MgIn2HfO6 (R3)

The starting structure is a calculated one from the Alexandria database (agm004953224).

How was it computed?
Structure relaxed by HSE06 in our DFT code. Also run on that structure: SCAN (VASP). Relaxed separately: r2SCAN (our DFT code) and the machine-learned potential SevenNet-l3i5.

Computing times, on virtual CPUs of a shared AMD EPYC server
Method | k-points | One run
HSE06 (our DFT code) | 3×3×3 | 54 s on 1 CPU
r2SCAN (our DFT code) | 5×5×5 | 52 s on 1 CPU
SCAN (VASP) | 5×5×5 | not given
HSEsol (VASP) | 3×3×3 | not given
SevenNet-l3i5 | n/a | under 1 s on 1 CPU
One run is the wall time to compute the 10-atom cell from scratch, at fixed geometry with those k-points, plus any analysis of its bands, orbitals and charges, which differs between methods. Semilocal runs correct the energies, forces and stresses of HSE06 (our DFT code) for a coarse k-mesh, and a single run's time leaves them out.

The HSE06 k-mesh is coarse, which can put its gap about 0.05 eV off.

Where are the atoms?
Trigonal, R3 (No. 146, hexagonal axes), with a = 5.384 Å, c = 14.420 Å
O 9b (0.0300, 0.6518, 0.2678), 9b (0.0176, 0.3109, 0.1025)
Mg 3a (0, 0, 0.9994)
In 3a (0, 0, 0.2141), 3a (0, 0, 0.7110)
Hf 3a (0, 0, 0.5001)

Hf has 6 O at 2.04 to 2.16 Å; Mg has 6 O at 2.07 to 2.20 Å; In has 6 O at 2.11 to 2.29 Å.

What does the calculation predict?
Property | Method and value
Band gap (eV) | HSE06 gives 4.23, r2SCAN gives 3.24, SCAN gives 3.20
Formation energy (eV/atom) | HSE06 gives −2.408, r2SCAN gives −2.601, SevenNet-l3i5 gives −2.350
Volume per atom (Å³) | HSE06 gives 12.07, r2SCAN gives 12.08, SevenNet-l3i5 gives 12.46
Bulk modulus (GPa) | SevenNet-l3i5 gives 150
Harmonic-mean electron mass (m_e) | r2SCAN gives 0.336, SCAN gives 0.329
Harmonic-mean hole mass (m_e) | SCAN gives 2.51
Shear modulus (GPa) | SevenNet-l3i5 gives 64
Debye temperature from elasticity (K) | SevenNet-l3i5 gives 433
Highest TO phonon at Γ (cm⁻¹) | HSE06 gives 674, r2SCAN gives 669, SevenNet-l3i5 gives 635

In HSE06 the gap is nearly direct.

What is known of its stability?
At 0 K, HSE06 finds no imaginary vibration at the zone centre.